Relaxed structures: GaAl2P2As

Biaxial strain was applied to GaAl2P2As in the (001) plane. Positive strain is tensile. Indices refer to the conventional cell of the ordered crystal (I-4m2). The atoms and the rest of the lattice relaxed, so that the only stress is the imposed one.

GaAl2P2As (I-4m2), relaxed in PBEsol+D3(BJ) (GPAW):
{"group": "I-4m2", "cell": {"a": 3.891, "c": 16.502}, "sites": [["Al", "4e", 0, 0, 0.3372], ["As", "2c", 0, 0.5, 0.25], ["Ga", "2a", 0, 0, 0], ["P", "4f", 0, 0.5, 0.5821]]}

GaAl2P2As (I-4m2), relaxed in mBEEF (VASP):
{"group": "I-4m2", "cell": {"a": 3.914, "c": 16.569}, "sites": [["Al", "4e", 0, 0, 0.3371], ["As", "2c", 0, 0.5, 0.25], ["Ga", "2a", 0, 0, 0], ["P", "4f", 0, 0.5, 0.582]]}

GaAl2P2As (I-4m2), relaxed in r2SCAN+D3(BJ) (GPAW):
{"group": "I-4m2", "cell": {"a": 3.906, "c": 16.57}, "sites": [["Al", "4e", 0, 0, 0.3371], ["As", "2c", 0, 0.5, 0.25], ["Ga", "2a", 0, 0, 0], ["P", "4f", 0, 0.5, 0.582]]}

GaAl2P2As (I-4m2), +1.5% biaxial strain in the (001) plane, relaxed in r2SCAN (VASP):
{"group": "I-4m2", "cell": {"a": 3.971, "c": 16.366}, "sites": [["Al", "4e", 0, 0, 0.3373], ["As", "2c", 0, 0.5, 0.25], ["Ga", "2a", 0, 0, 0], ["P", "4f", 0, 0.5, 0.5817]]}

GaAl2P2As (I-4m2), +1.5% biaxial strain in the (001) plane, relaxed in PBEsol (Quantum ESPRESSO):
{"group": "I-4m2", "cell": {"a": 3.967, "c": 16.341}, "sites": [["Al", "4e", 0, 0, 0.3374], ["As", "2c", 0, 0.5, 0.25], ["Ga", "2a", 0, 0, 0], ["P", "4f", 0, 0.5, 0.5814]]}

GaAl2P2As (I-4m2), +1.5% biaxial strain in the (001) plane, relaxed in PBEsol+D3(BJ) (GPAW):
{"group": "I-4m2", "cell": {"a": 3.949, "c": 16.239}, "sites": [["Al", "4e", 0, 0, 0.3372], ["As", "2c", 0, 0.5, 0.25], ["Ga", "2a", 0, 0, 0], ["P", "4f", 0, 0.5, 0.5822]]}

GaAl2P2As (I-4m2), +1.5% biaxial strain in the (001) plane, relaxed in mBEEF (VASP):
{"group": "I-4m2", "cell": {"a": 3.973, "c": 16.314}, "sites": [["Al", "4e", 0, 0, 0.337], ["As", "2c", 0, 0.5, 0.25], ["Ga", "2a", 0, 0, 0], ["P", "4f", 0, 0.5, 0.5822]]}

GaAl2P2As (I-4m2), +1.5% biaxial strain in the (001) plane, relaxed in r2SCAN+D3(BJ) (GPAW):
{"group": "I-4m2", "cell": {"a": 3.965, "c": 16.327}, "sites": [["Al", "4e", 0, 0, 0.3371], ["As", "2c", 0, 0.5, 0.25], ["Ga", "2a", 0, 0, 0], ["P", "4f", 0, 0.5, 0.5821]]}

GaAl2P2As (I-4m2), +3% biaxial strain in the (001) plane, relaxed in r2SCAN (VASP):
{"group": "I-4m2", "cell": {"a": 4.029, "c": 16.129}, "sites": [["Al", "4e", 0, 0, 0.3373], ["As", "2c", 0, 0.5, 0.25], ["Ga", "2a", 0, 0, 0], ["P", "4f", 0, 0.5, 0.5819]]}

GaAl2P2As (I-4m2), +3% biaxial strain in the (001) plane, relaxed in PBEsol (Quantum ESPRESSO):
{"group": "I-4m2", "cell": {"a": 4.025, "c": 16.088}, "sites": [["Al", "4e", 0, 0, 0.3374], ["As", "2c", 0, 0.5, 0.25], ["Ga", "2a", 0, 0, 0], ["P", "4f", 0, 0.5, 0.5815]]}

GaAl2P2As (I-4m2), +3% biaxial strain in the (001) plane, relaxed in PBEsol+D3(BJ) (GPAW):
{"group": "I-4m2", "cell": {"a": 4.007, "c": 15.966}, "sites": [["Al", "4e", 0, 0, 0.3372], ["As", "2c", 0, 0.5, 0.25], ["Ga", "2a", 0, 0, 0], ["P", "4f", 0, 0.5, 0.5823]]}

GaAl2P2As (I-4m2), +3% biaxial strain in the (001) plane, relaxed in mBEEF (VASP):
{"group": "I-4m2", "cell": {"a": 4.032, "c": 16.108}, "sites": [["Al", "4e", 0, 0, 0.337], ["As", "2c", 0, 0.5, 0.25], ["Ga", "2a", 0, 0, 0], ["P", "4f", 0, 0.5, 0.5824]]}

GaAl2P2As (I-4m2), +3% biaxial strain in the (001) plane, relaxed in r2SCAN+D3(BJ) (GPAW):
{"group": "I-4m2", "cell": {"a": 4.024, "c": 16.077}, "sites": [["Al", "4e", 0, 0, 0.3371], ["As", "2c", 0, 0.5, 0.25], ["Ga", "2a", 0, 0, 0], ["P", "4f", 0, 0.5, 0.5822]]}

GaAl2P2As (I-4m2), +4.5% biaxial strain in the (001) plane, relaxed in r2SCAN (VASP):
{"group": "I-4m2", "cell": {"a": 4.088, "c": 15.883}, "sites": [["Al", "4e", 0, 0, 0.3372], ["As", "2c", 0, 0.5, 0.25], ["Ga", "2a", 0, 0, 0], ["P", "4f", 0, 0.5, 0.582]]}

GaAl2P2As (I-4m2), +4.5% biaxial strain in the (001) plane, relaxed in PBEsol (Quantum ESPRESSO):
{"group": "I-4m2", "cell": {"a": 4.084, "c": 15.823}, "sites": [["Al", "4e", 0, 0, 0.3374], ["As", "2c", 0, 0.5, 0.25], ["Ga", "2a", 0, 0, 0], ["P", "4f", 0, 0.5, 0.5817]]}

GaAl2P2As (I-4m2), +4.5% biaxial strain in the (001) plane, relaxed in PBEsol+D3(BJ) (GPAW):
{"group": "I-4m2", "cell": {"a": 4.066, "c": 15.679}, "sites": [["Al", "4e", 0, 0, 0.3373], ["As", "2c", 0, 0.5, 0.25], ["Ga", "2a", 0, 0, 0], ["P", "4f", 0, 0.5, 0.5824]]}

GaAl2P2As (I-4m2), +4.5% biaxial strain in the (001) plane, relaxed in mBEEF (VASP):
{"group": "I-4m2", "cell": {"a": 4.09, "c": 15.906}, "sites": [["Al", "4e", 0, 0, 0.337], ["As", "2c", 0, 0.5, 0.25], ["Ga", "2a", 0, 0, 0], ["P", "4f", 0, 0.5, 0.5826]]}

GaAl2P2As (I-4m2), +4.5% biaxial strain in the (001) plane, relaxed in r2SCAN+D3(BJ) (GPAW):
{"group": "I-4m2", "cell": {"a": 4.082, "c": 15.818}, "sites": [["Al", "4e", 0, 0, 0.3371], ["As", "2c", 0, 0.5, 0.25], ["Ga", "2a", 0, 0, 0], ["P", "4f", 0, 0.5, 0.5824]]}

GaAl2P2As (I-4m2), +4.5% biaxial strain in the (001) plane, other dimensions held, relaxed in r2SCAN (VASP):
{"group": "I-4m2", "cell": {"a": 4.088, "c": 16.599}, "sites": [["Al", "4e", 0, 0, 0.3371], ["As", "2c", 0, 0.5, 0.25], ["Ga", "2a", 0, 0, 0], ["P", "4f", 0, 0.5, 0.582]]}

GaAl2P2As (I-4m2), +4.5% biaxial strain in the (001) plane, other dimensions held, relaxed in PBEsol (Quantum ESPRESSO):
{"group": "I-4m2", "cell": {"a": 4.084, "c": 16.587}, "sites": [["Al", "4e", 0, 0, 0.3373], ["As", "2c", 0, 0.5, 0.25], ["Ga", "2a", 0, 0, 0], ["P", "4f", 0, 0.5, 0.5816]]}

GaAl2P2As (I-4m2), +4.5% biaxial strain in the (001) plane, other dimensions held, relaxed in PBEsol+D3(BJ) (GPAW):
{"group": "I-4m2", "cell": {"a": 4.066, "c": 16.502}, "sites": [["Al", "4e", 0, 0, 0.3372], ["As", "2c", 0, 0.5, 0.25], ["Ga", "2a", 0, 0, 0], ["P", "4f", 0, 0.5, 0.5822]]}

GaAl2P2As (I-4m2), +4.5% biaxial strain in the (001) plane, other dimensions held, relaxed in mBEEF (VASP):
{"group": "I-4m2", "cell": {"a": 4.09, "c": 16.57}, "sites": [["Al", "4e", 0, 0, 0.3368], ["As", "2c", 0, 0.5, 0.25], ["Ga", "2a", 0, 0, 0], ["P", "4f", 0, 0.5, 0.5826]]}

GaAl2P2As (I-4m2), +4.5% biaxial strain in the (001) plane, other dimensions held, relaxed in r2SCAN+D3(BJ) (GPAW):
{"group": "I-4m2", "cell": {"a": 4.082, "c": 16.57}, "sites": [["Al", "4e", 0, 0, 0.337], ["As", "2c", 0, 0.5, 0.25], ["Ga", "2a", 0, 0, 0], ["P", "4f", 0, 0.5, 0.5822]]}
